Relaxed structures: Zn2SSe

In Zn2SSe, every Zn atom was replaced by Mg or Cd. Each began in the structure of Zn2SSe, and the atoms and the lattice relaxed within its symmetry.

Mg2SSe (R3m), relaxed in LDA (CP2K):
{"group": "R3m", "cell": {"a": 4.084, "c": 20.037}, "sites": [["Mg", "3a", 0, 0, 0.0035], ["Mg", "3a", 0, 0, 0.4964], ["S", "3a", 0, 0, 0.3745], ["Se", "3a", 0, 0, 0.8756]]}
